Relaxed structures: Hf3Ta3NbC7

The amount of P in Hf3Ta3NbC7 was varied, by putting it in place of one C atom (site 1 of 7) in cells of 28 and 14 atoms. In each cell the atoms and the lattice relaxed.

Hf3Ta3NbC7 (I4mm), relaxed in PBEsol (VASP):
{"group": "I4mm", "cell": {"a": 3.19, "c": 31.514}, "sites": [["C", "2a", 0, 0, 0.071], ["C", "2a", 0, 0, 0.2129], ["C", "2a", 0, 0, 0.3588], ["C", "2a", 0, 0, 0.4987], ["C", "2a", 0, 0, 0.6423], ["C", "2a", 0, 0, 0.7878], ["C", "2a", 0, 0, 0.9285], ["Hf", "2a", 0, 0, 0.2865], ["Hf", "2a", 0, 0, 0.5704], ["Hf", "2a", 0, 0, 0.7143], ["Nb", "2a", 0, 0, 0.9994], ["Ta", "2a", 0, 0, 0.1424], ["Ta", "2a", 0, 0, 0.4291], ["Ta", "2a", 0, 0, 0.8579]]}

Hf3Ta3NbC7 (I4mm), relaxed in BEEF-vdW (VASP):
{"group": "I4mm", "cell": {"a": 3.217, "c": 31.778}, "sites": [["C", "2a", 0, 0, 0.0711], ["C", "2a", 0, 0, 0.2129], ["C", "2a", 0, 0, 0.3589], ["C", "2a", 0, 0, 0.4986], ["C", "2a", 0, 0, 0.6423], ["C", "2a", 0, 0, 0.7878], ["C", "2a", 0, 0, 0.9284], ["Hf", "2a", 0, 0, 0.2866], ["Hf", "2a", 0, 0, 0.5703], ["Hf", "2a", 0, 0, 0.7143], ["Nb", "2a", 0, 0, 0.9992], ["Ta", "2a", 0, 0, 0.1423], ["Ta", "2a", 0, 0, 0.4292], ["Ta", "2a", 0, 0, 0.8579]]}

P substituting for C (site 1 of 7) in Hf3Ta3NbC7 (I4mm), 7.14% P, relaxed in r2SCAN (VASP):
28
Lattice="-3.2467 3.2467 0 -3.2468 -3.2468 0 1.6234 1.6234 16.0132" pbc="T T T"
C -1.623 -1.623 0.093
Nb 0 0 0.103
C -1.623 1.623 0.093
Nb -3.247 0 0.216
Ta -1.623 -1.623 2.303
C 0 0 2.336
Ta -1.623 1.623 2.296
C -3.247 0 2.37
C -1.623 -1.623 4.537
C -1.623 1.623 4.53
Ta -3.247 0 4.557
Ta 0 0 4.562
Hf -1.623 -1.623 6.819
C -3.247 0 6.773
C 0 0 6.767
Hf -1.623 1.623 6.82
Hf -3.247 0 9.098
Hf 0 0 9.098
C -1.623 1.623 9.122
C -1.623 -1.623 9.162
Ta -1.623 1.623 11.252
Ta -1.623 -1.623 11.381
C -3.247 0 11.403
C 0 0 11.404
C -1.623 -1.623 13.734
P -1.623 1.623 13.725
Hf -3.247 0 13.805
Hf 0 0 13.799

P substituting for C (site 1 of 7) in Hf3Ta3NbC7 (I4mm), 7.14% P, relaxed in PBEsol (VASP):
28
Lattice="-3.2262 3.2262 0 -3.2263 -3.2263 0 1.6132 1.6132 15.9138" pbc="T T T"
C -1.613 -1.613 0.088
Nb 0 0 0.091
C -1.613 1.613 0.088
Nb -3.226 0 0.203
Ta -1.613 -1.613 2.289
C -3.226 0 2.348
C 0 0 2.313
Ta -1.613 1.613 2.283
C -1.613 -1.613 4.507
Ta -3.226 0 4.529
Ta 0 0 4.53
C -1.613 1.613 4.501
C -3.226 0 6.735
C 0 0 6.729
Hf -1.613 -1.613 6.778
Hf -1.613 1.613 6.776
Hf -3.226 0 9.046
Hf 0 0 9.045
C -1.613 -1.613 9.108
C -1.613 1.613 9.068
Ta -1.613 1.613 11.194
Ta -1.613 -1.613 11.322
C -3.226 0 11.34
C 0 0 11.341
C -1.613 -1.613 13.65
P -1.613 1.613 13.644
Hf -3.226 0 13.712
Hf 0 0 13.708

P substituting for C (site 1 of 7) in Hf3Ta3NbC7 (I4mm), 7.14% P, relaxed in BEEF-vdW (VASP):
28
Lattice="-3.2547 3.2547 0 -3.2549 -3.2549 0 1.6275 1.6275 16.0518" pbc="T T T"
C -1.627 -1.627 0.092
Nb 0 0 0.102
C -1.627 1.627 0.092
Nb -3.255 0 0.212
Ta -1.627 -1.627 2.307
C 0 0 2.339
Ta -1.627 1.627 2.301
C -3.255 0 2.372
C -1.627 -1.627 4.545
C -1.627 1.627 4.538
Ta -3.255 0 4.565
Ta 0 0 4.568
Hf -1.627 -1.627 6.834
C -3.255 0 6.789
C 0 0 6.783
Hf -1.627 1.627 6.832
Hf -3.255 0 9.122
Hf 0 0 9.121
C -1.627 1.627 9.144
C -1.627 -1.627 9.186
Ta -1.627 1.627 11.281
Ta -1.627 -1.627 11.415
C -3.255 0 11.437
C 0 0 11.438
C -1.627 -1.627 13.768
Hf -3.255 0 13.844
Hf 0 0 13.839
P -1.627 1.627 13.755

P substituting for C (site 1 of 7) in Hf3Ta3NbC7 (I4mm), 14.3% P, relaxed in r2SCAN (VASP):
14
Lattice="0 -3.223 0 -3.223 0 0 1.6115 -1.6115 -17.168" pbc="T T T"
C 0 -3.223 -16.711
Nb -1.612 -1.612 -16.589
Ta 0 -3.223 -14.507
C -1.612 -1.612 -14.45
C 0 -3.223 -12.252
Ta -1.612 -1.612 -12.204
C -1.612 -1.612 -10.024
Hf 0 -3.223 -9.95
Hf -1.612 -1.612 -7.692
C 0 -3.223 -7.62
Ta 0 -3.223 -5.475
C -1.612 -1.612 -5.371
P 0 -3.223 -2.753
Hf -1.612 -1.612 -1.746

P substituting for C (site 1 of 7) in Hf3Ta3NbC7 (I4mm), 14.3% P, relaxed in PBEsol (VASP):
14
Lattice="0 -3.1997 0 -3.1997 0 0 1.5998 -1.5998 -17.0821" pbc="T T T"
C 0 -3.2 -16.623
Nb -1.6 -1.6 -16.512
Ta 0 -3.2 -14.427
C -1.6 -1.6 -14.38
C 0 -3.2 -12.188
Ta -1.6 -1.6 -12.144
C -1.6 -1.6 -9.969
Hf 0 -3.2 -9.899
C 0 -3.2 -7.585
Hf -1.6 -1.6 -7.65
Ta 0 -3.2 -5.446
C -1.6 -1.6 -5.326
P 0 -3.2 -2.772
Hf -1.6 -1.6 -1.737

P substituting for C (site 1 of 7) in Hf3Ta3NbC7 (I4mm), 14.3% P, relaxed in BEEF-vdW (VASP):
14
Lattice="0 -3.2283 0 -3.2283 0 0 1.6141 -1.6141 -17.2502" pbc="T T T"
C 0 -3.228 -16.779
Nb -1.614 -1.614 -16.66
Ta 0 -3.228 -14.567
C -1.614 -1.614 -14.514
C 0 -3.228 -12.309
Ta -1.614 -1.614 -12.264
C -1.614 -1.614 -10.073
Hf 0 -3.228 -10.002
C 0 -3.228 -7.665
Hf -1.614 -1.614 -7.733
Ta 0 -3.228 -5.512
C -1.614 -1.614 -5.392
P 0 -3.228 -2.789
Hf -1.614 -1.614 -1.742
